Relaxed structures: Ni2ZnSn4

In Ni2ZnSn4, a fraction x of the Sn atoms was replaced by Pb. Every composition used one cell of 14 atoms with 8 of these sites, and the atoms and the lattice relaxed.

Ni2ZnSn4 (C2/m), relaxed in r2SCAN:
{"group": "C2/m", "cell": {"a": 7.39, "b": 4.274, "c": 8.955, "beta": 105.9}, "sites": [["Ni", "4i", 0.0976, 0, 0.2915], ["Sn", "4i", 0.11, 0.5, 0.8326], ["Sn", "4i", 0.2017, 0, 0.6053], ["Zn", "2a", 0, 0, 0]]}

Ni2ZnSn4 (C2/m), relaxed in PBEsol:
{"group": "C2/m", "cell": {"a": 7.368, "b": 4.255, "c": 8.896, "beta": 105.96}, "sites": [["Ni", "4i", 0.0976, 0, 0.2911], ["Sn", "4i", 0.111, 0.5, 0.8349], ["Sn", "4i", 0.2016, 0, 0.6057], ["Zn", "2a", 0, 0, 0]]}

Ni2ZnSn4 (C2/m), relaxed in r2SCAN+rVV10:
{"group": "C2/m", "cell": {"a": 7.353, "b": 4.253, "c": 8.914, "beta": 105.91}, "sites": [["Ni", "4i", 0.0975, 0, 0.2913], ["Sn", "4i", 0.1105, 0.5, 0.8336], ["Sn", "4i", 0.2018, 0, 0.6053], ["Zn", "2a", 0, 0, 0]]}

Ni2ZnSn3Pb (Cm), relaxed in PBEsol:
{"group": "Cm", "cell": {"a": 17.433, "b": 4.295, "c": 7.465, "beta": 98.23}, "sites": [["Ni", "2a", 0.1428, 0, 0.0557], ["Ni", "2a", 0.1449, 0.5, 0.5403], ["Ni", "2a", 0.3519, 0, 0.458], ["Ni", "2a", 0.3567, 0.5, 0.9455], ["Pb", "2a", 0.1971, 0.5, 0.9006], ["Pb", "2a", 0.4227, 0.5, 0.3073], ["Sn", "2a", 0.0798, 0.5, 0.1967], ["Sn", "2a", 0.0842, 0, 0.6899], ["Sn", "2a", 0.1967, 0, 0.3969], ["Sn", "2a", 0.302, 0.5, 0.5982], ["Sn", "2a", 0.305, 0, 0.1055], ["Sn", "2a", 0.4148, 0, 0.805], ["Zn", "2a", 0.0007, 0.5, 0.5155], ["Zn", "2a", 0.0008, 0, 0.9849]]}

Ni2ZnSn3Pb (Cm), relaxed in r2SCAN+rVV10:
{"group": "Cm", "cell": {"a": 17.472, "b": 4.293, "c": 7.458, "beta": 98.2}, "sites": [["Ni", "2a", 0.1426, 0, 0.0557], ["Ni", "2a", 0.1451, 0.5, 0.5402], ["Ni", "2a", 0.3516, 0, 0.4581], ["Ni", "2a", 0.3568, 0.5, 0.9454], ["Pb", "2a", 0.1972, 0.5, 0.9009], ["Pb", "2a", 0.4222, 0.5, 0.3077], ["Sn", "2a", 0.0803, 0.5, 0.1969], ["Sn", "2a", 0.0846, 0, 0.6898], ["Sn", "2a", 0.1969, 0, 0.397], ["Sn", "2a", 0.3018, 0.5, 0.5982], ["Sn", "2a", 0.3049, 0, 0.1052], ["Sn", "2a", 0.4143, 0, 0.8046], ["Zn", "2a", 0.0008, 0, 0.9848], ["Zn", "2a", 0.0008, 0.5, 0.5156]]}

Ni2ZnSn3Pb (Cm), relaxed in HSE06:
{"group": "Cm", "cell": {"a": 17.597, "b": 4.308, "c": 7.493, "beta": 98.18}, "sites": [["Ni", "2a", 0.1435, 0, 0.0561], ["Ni", "2a", 0.1461, 0.5, 0.54], ["Ni", "2a", 0.3504, 0, 0.4584], ["Ni", "2a", 0.356, 0.5, 0.9451], ["Pb", "2a", 0.1975, 0.5, 0.9011], ["Pb", "2a", 0.4208, 0.5, 0.3073], ["Sn", "2a", 0.0816, 0.5, 0.1979], ["Sn", "2a", 0.0868, 0, 0.6896], ["Sn", "2a", 0.1969, 0, 0.3963], ["Sn", "2a", 0.3016, 0.5, 0.5983], ["Sn", "2a", 0.3049, 0, 0.1057], ["Sn", "2a", 0.4122, 0, 0.8039], ["Zn", "2a", 0.0008, 0, 0.983], ["Zn", "2a", 0.0008, 0.5, 0.5173]]}

Ni2ZnSn3Pb (Cm), relaxed in HISS:
{"group": "Cm", "cell": {"a": 17.512, "b": 4.282, "c": 7.44, "beta": 98.15}, "sites": [["Ni", "2a", 0.1441, 0, 0.0547], ["Ni", "2a", 0.1498, 0.5, 0.5418], ["Ni", "2a", 0.3538, 0, 0.4598], ["Ni", "2a", 0.3564, 0.5, 0.9442], ["Pb", "2a", 0.0798, 0, 0.6925], ["Pb", "2a", 0.3023, 0, 0.0989], ["Sn", "2a", 0.0882, 0.5, 0.1963], ["Sn", "2a", 0.1953, 0.5, 0.8945], ["Sn", "2a", 0.1986, 0, 0.4017], ["Sn", "2a", 0.303, 0.5, 0.6035], ["Sn", "2a", 0.4127, 0.5, 0.3102], ["Sn", "2a", 0.4178, 0, 0.8021], ["Zn", "2a", 0.4991, 0, 0.4829], ["Zn", "2a", 0.4992, 0.5, 0.0168]]}

Ni2ZnSn2Pb2 (Cm), relaxed in r2SCAN:
{"group": "Cm", "cell": {"a": 7.577, "b": 4.36, "c": 9.14, "beta": 106.08}, "sites": [["Ni", "2a", 0.095, 0, 0.2843], ["Ni", "2a", 0.4024, 0.5, 0.7083], ["Pb", "2a", 0.1132, 0.5, 0.8381], ["Pb", "2a", 0.2986, 0.5, 0.3936], ["Sn", "2a", 0.2019, 0, 0.6081], ["Sn", "2a", 0.3876, 0, 0.1641], ["Zn", "2a", 0.0013, 0, 0.0035]]}

Ni2ZnSn2Pb2 (Cm), relaxed in PBEsol:
{"group": "Cm", "cell": {"a": 7.535, "b": 4.337, "c": 9.069, "beta": 106.13}, "sites": [["Ni", "2a", 0.0951, 0, 0.2845], ["Ni", "2a", 0.4025, 0.5, 0.7087], ["Pb", "2a", 0.1138, 0.5, 0.84], ["Pb", "2a", 0.2984, 0.5, 0.3933], ["Sn", "2a", 0.202, 0, 0.6083], ["Sn", "2a", 0.3871, 0, 0.1623], ["Zn", "2a", 0.0011, 0, 0.0029]]}

Ni2ZnSn2Pb2 (Cm), relaxed in r2SCAN+rVV10:
{"group": "Cm", "cell": {"a": 7.533, "b": 4.336, "c": 9.091, "beta": 106.08}, "sites": [["Ni", "2a", 0.0975, 0, 0.2915], ["Ni", "2a", 0.405, 0.5, 0.7155], ["Pb", "2a", 0.2015, 0, 0.6064], ["Pb", "2a", 0.3866, 0, 0.1608], ["Sn", "2a", 0.1127, 0.5, 0.837], ["Sn", "2a", 0.298, 0.5, 0.392], ["Zn", "2a", 0.4988, 0.5, 0.9967]]}

Ni2ZnSnPb3 (Cm), relaxed in r2SCAN:
{"group": "Cm", "cell": {"a": 7.686, "b": 4.42, "c": 9.14, "beta": 106.4}, "sites": [["Ni", "2a", 0.0974, 0, 0.2918], ["Ni", "2a", 0.4022, 0.5, 0.7068], ["Pb", "2a", 0.1142, 0.5, 0.8403], ["Pb", "2a", 0.2007, 0, 0.6044], ["Pb", "2a", 0.3876, 0, 0.1652], ["Sn", "2a", 0.2979, 0.5, 0.3919], ["Zn", "2a", 0.4998, 0.5, 0.9995]]}

Ni2ZnSnPb3 (Cm), relaxed in PBEsol:
{"group": "Cm", "cell": {"a": 7.641, "b": 4.394, "c": 9.068, "beta": 106.45}, "sites": [["Ni", "2a", 0.0974, 0, 0.2917], ["Ni", "2a", 0.4024, 0.5, 0.7071], ["Pb", "2a", 0.1147, 0.5, 0.8419], ["Pb", "2a", 0.2009, 0, 0.605], ["Pb", "2a", 0.387, 0, 0.1632], ["Sn", "2a", 0.2978, 0.5, 0.3914], ["Zn", "2a", 0.4999, 0.5, 0.9997]]}

Ni2ZnSnPb3 (Cm), relaxed in r2SCAN+rVV10:
{"group": "Cm", "cell": {"a": 7.638, "b": 4.392, "c": 9.091, "beta": 106.39}, "sites": [["Ni", "2a", 0.0973, 0, 0.2916], ["Ni", "2a", 0.4024, 0.5, 0.7071], ["Pb", "2a", 0.1145, 0.5, 0.8414], ["Pb", "2a", 0.2008, 0, 0.6045], ["Pb", "2a", 0.3873, 0, 0.164], ["Sn", "2a", 0.2979, 0.5, 0.3918], ["Zn", "2a", 0.4998, 0.5, 0.9996]]}

Ni2ZnSnPb3 (Cm), relaxed in HSE06:
{"group": "Cm", "cell": {"a": 7.678, "b": 4.408, "c": 9.17, "beta": 106.36}, "sites": [["Ni", "2a", 0.0984, 0, 0.2941], ["Ni", "2a", 0.4012, 0.5, 0.7044], ["Pb", "2a", 0.1134, 0.5, 0.8372], ["Pb", "2a", 0.2002, 0, 0.6041], ["Pb", "2a", 0.3884, 0, 0.1681], ["Sn", "2a", 0.2984, 0.5, 0.3923], ["Zn", "2a", 0.4998, 0.5, 0.9997]]}

Ni2ZnSnPb3 (Cm), relaxed in HISS:
{"group": "Cm", "cell": {"a": 7.633, "b": 4.376, "c": 9.134, "beta": 106.36}, "sites": [["Ni", "2a", 0.0985, 0, 0.2942], ["Ni", "2a", 0.4012, 0.5, 0.7043], ["Pb", "2a", 0.1134, 0.5, 0.8365], ["Pb", "2a", 0.1999, 0, 0.6037], ["Pb", "2a", 0.3885, 0, 0.169], ["Sn", "2a", 0.2986, 0.5, 0.3926], ["Zn", "2a", 0.4999, 0.5, 0.9997]]}

Ni2ZnPb4 (C2/m), relaxed in r2SCAN:
{"group": "C2/m", "cell": {"a": 7.745, "b": 4.455, "c": 9.26, "beta": 106.31}, "sites": [["Ni", "4i", 0.0945, 0, 0.2834], ["Pb", "4i", 0.1145, 0.5, 0.8413], ["Pb", "4i", 0.2022, 0, 0.6086], ["Zn", "2a", 0, 0, 0]]}

Ni2ZnPb4 (C2/m), relaxed in PBEsol:
{"group": "C2/m", "cell": {"a": 7.695, "b": 4.426, "c": 9.179, "beta": 106.34}, "sites": [["Ni", "4i", 0.0947, 0, 0.284], ["Pb", "4i", 0.115, 0.5, 0.843], ["Pb", "4i", 0.2024, 0, 0.6088], ["Zn", "2a", 0, 0, 0]]}

Ni2ZnPb4 (C2/m), relaxed in r2SCAN+rVV10:
{"group": "C2/m", "cell": {"a": 7.695, "b": 4.423, "c": 9.209, "beta": 106.33}, "sites": [["Ni", "4i", 0.0946, 0, 0.2838], ["Pb", "4i", 0.115, 0.5, 0.8424], ["Pb", "4i", 0.2022, 0, 0.6085], ["Zn", "2a", 0, 0, 0]]}

Ni2ZnPb4 (C2/m), relaxed in HSE06:
{"group": "C2/m", "cell": {"a": 7.739, "b": 4.447, "c": 9.276, "beta": 106.31}, "sites": [["Ni", "4i", 0.0956, 0, 0.2857], ["Pb", "4i", 0.1137, 0.5, 0.8387], ["Pb", "4i", 0.2017, 0, 0.6081], ["Zn", "2a", 0, 0, 0]]}

Ni2ZnPb4 (C2/m), relaxed in HISS:
{"group": "C2/m", "cell": {"a": 7.694, "b": 4.414, "c": 9.246, "beta": 106.33}, "sites": [["Ni", "4i", 0.0958, 0, 0.2857], ["Pb", "4i", 0.1137, 0.5, 0.8379], ["Pb", "4i", 0.2014, 0, 0.6077], ["Zn", "2a", 0, 0, 0]]}
